Relaxed structures: Cd4SnSe5

Films of Cd4SnSe5 were cut with (001), (100) or (110) faces. Each has the bulk's composition, and bare surfaces. Indices refer to the conventional cell of the ordered crystal (I4/mmm). On the cubic axes of the simpler crystal in which Cd and Sn aren't told apart, (001) is of the type {100}, (100) is of the type {110} and (110) is of the type {100}. The in-plane lattice was held at the bulk's, and all atoms relaxed.

The (001) surface of Cd4SnSe5 (I4/mmm), 14.2 Å film, relaxed in r2SCAN:
10
Lattice="4.0723 0 0 0 4.0723 0 0 0 24.4047" pbc="T T F"
Se 0 0 6.376
Cd 2.036 2.036 6.549
Cd 0 0 9.145
Se 2.036 2.036 9.304
Se 0 0 12.202
Sn 2.036 2.036 12.202
Se 2.036 2.036 15.1
Cd 0 0 15.26
Cd 2.036 2.036 17.856
Se 0 0 18.029

The (001) surface of Cd4SnSe5 (I4/mmm), 14.2 Å film, relaxed in PBEsol:
10
Lattice="4.0295 0 0 0 4.0295 0 0 0 24.4047" pbc="T T F"
Se 0 0 6.444
Cd 2.015 2.015 6.607
Cd 0 0 9.189
Se 2.015 2.015 9.348
Se 0 0 12.202
Sn 2.015 2.015 12.202
Se 2.015 2.015 15.057
Cd 0 0 15.216
Cd 2.015 2.015 17.798
Se 0 0 17.96

The (100) surface of Cd4SnSe5 (I4/mmm), 8.1 Å film, relaxed in r2SCAN:
40
Lattice="28.6569 0 0 0 4.0723 0 0 0 19.0442" pbc="T T F"
Sn 14.328 2.036 5.408
Se 4.277 2.036 5.638
Se 24.38 2.036 5.638
Se 11.225 2.036 5.701
Se 17.432 2.036 5.701
Cd 5.57 0 6.585
Cd 23.087 0 6.585
Cd 8.988 2.036 7.088
Cd 19.669 2.036 7.088
Se 14.328 0 7.246
Cd 11.583 0 7.44
Cd 17.074 0 7.44
Se 0 2.036 7.37
Cd 2.763 2.036 7.707
Cd 25.894 2.036 7.707
Se 7.723 0 7.982
Se 20.934 0 7.982
Sn 0 0 9.264
Se 3.064 0 9.478
Se 25.593 0 9.478
Se 11.265 2.036 9.566
Se 17.392 2.036 9.566
Sn 14.328 2.036 9.78
Se 6.605 2.036 11.062
Se 22.052 2.036 11.062
Cd 11.565 0 11.337
Cd 17.091 0 11.337
Cd 2.745 2.036 11.604
Cd 25.912 2.036 11.604
Se 14.328 0 11.675
Se 0 2.036 11.798
Cd 5.34 0 11.956
Cd 23.316 0 11.956
Cd 8.758 2.036 12.459
Cd 19.898 2.036 12.459
Se 3.104 0 13.343
Se 25.553 0 13.343
Se 10.051 0 13.407
Se 18.606 0 13.407
Sn 0 0 13.637

The (100) surface of Cd4SnSe5 (I4/mmm), 8.1 Å film, relaxed in PBEsol:
40
Lattice="28.3389 0 0 0 4.0295 0 0 0 19.0442" pbc="T T F"
Sn 14.169 2.015 5.515
Se 4.289 2.015 5.718
Se 11.106 2.015 5.699
Se 17.233 2.015 5.699
Se 24.05 2.015 5.718
Cd 5.563 0 6.702
Cd 22.776 0 6.702
Cd 8.969 2.015 7.254
Cd 19.369 2.015 7.254
Cd 11.454 0 7.427
Se 14.169 0 7.382
Cd 16.885 0 7.427
Se 0 2.015 7.357
Cd 2.731 2.015 7.735
Cd 25.608 2.015 7.735
Se 7.675 0 8.134
Se 20.663 0 8.134
Sn 0 0 9.275
Se 3.024 0 9.508
Se 25.315 0 9.508
Se 11.146 2.015 9.536
Se 17.193 2.015 9.536
Sn 14.169 2.015 9.769
Se 6.494 2.015 10.91
Se 21.845 2.015 10.91
Cd 11.438 0 11.31
Cd 16.901 0 11.31
Cd 2.716 2.015 11.617
Cd 25.623 2.015 11.617
Se 14.169 0 11.688
Se 0 2.015 11.662
Cd 5.2 0 11.79
Cd 23.139 0 11.79
Cd 8.607 2.015 12.342
Cd 19.732 2.015 12.342
Se 3.064 0 13.345
Se 9.88 0 13.326
Se 18.459 0 13.326
Se 25.275 0 13.345
Sn 0 0 13.529

The (110) surface of Cd4SnSe5 (I4/mmm), 11.4 Å film, relaxed in r2SCAN:
40
Lattice="5.759 0 0 -2.8795 14.3284 0 0 0 21.5478" pbc="T T F"
Sn 2.88 0 6.293
Se 0 0 6.41
Se 2.88 3.001 6.436
Se 0 5.755 6.444
Se 2.88 8.573 6.444
Se 0 11.327 6.436
Cd 0 2.942 6.677
Cd 2.88 5.774 6.691
Cd 0 8.554 6.691
Cd 2.88 11.387 6.677
Se 2.88 0 9.096
Sn 0 0 9.173
Cd 2.88 2.938 9.217
Cd 0 5.763 9.236
Cd 2.88 8.565 9.236
Cd 0 11.391 9.217
Se 0 2.909 9.433
Se 2.88 5.739 9.439
Se 0 8.589 9.439
Se 2.88 11.419 9.433
Se 2.88 2.909 12.114
Se 0 5.739 12.108
Se 2.88 8.589 12.108
Se 0 11.419 12.114
Cd 0 2.938 12.331
Cd 2.88 5.763 12.312
Cd 0 8.565 12.312
Cd 2.88 11.391 12.331
Sn 2.88 0 12.375
Se 0 0 12.452
Cd 2.88 2.942 14.871
Cd 0 5.774 14.857
Cd 2.88 8.554 14.857
Cd 0 11.387 14.871
Se 2.88 0 15.137
Se 0 3.001 15.112
Se 2.88 5.755 15.104
Se 0 8.573 15.104
Se 2.88 11.327 15.112
Sn 0 0 15.254

The (110) surface of Cd4SnSe5 (I4/mmm), 11.4 Å film, relaxed in PBEsol:
40
Lattice="5.6985 0 0 -2.8493 14.1694 0 0 0 21.5478" pbc="T T F"
Se 0 0 6.34
Sn 2.849 0 6.504
Se 2.849 2.935 6.479
Se 0 5.682 6.473
Se 2.849 8.487 6.473
Se 0 11.234 6.479
Cd 0 2.885 6.706
Cd 2.849 5.713 6.733
Cd 0 8.456 6.733
Cd 2.849 11.285 6.706
Sn 0 0 9.209
Cd 2.849 2.922 9.235
Cd 0 5.697 9.23
Cd 2.849 8.473 9.23
Cd 0 11.247 9.235
Se 2.849 0 9.268
Se 0 2.88 9.456
Se 2.849 5.681 9.468
Se 0 8.489 9.468
Se 2.849 11.29 9.456
Se 2.849 2.88 12.092
Se 0 5.681 12.079
Se 2.849 8.489 12.079
Se 0 11.29 12.092
Se 0 0 12.28
Sn 2.849 0 12.338
Cd 0 2.922 12.313
Cd 2.849 5.697 12.317
Cd 0 8.473 12.317
Cd 2.849 11.247 12.313
Cd 2.849 2.885 14.842
Cd 0 5.713 14.815
Cd 2.849 8.456 14.815
Cd 0 11.285 14.842
Sn 0 0 15.043
Se 0 2.935 15.069
Se 2.849 5.682 15.075
Se 0 8.487 15.075
Se 2.849 11.234 15.069
Se 2.849 0 15.207
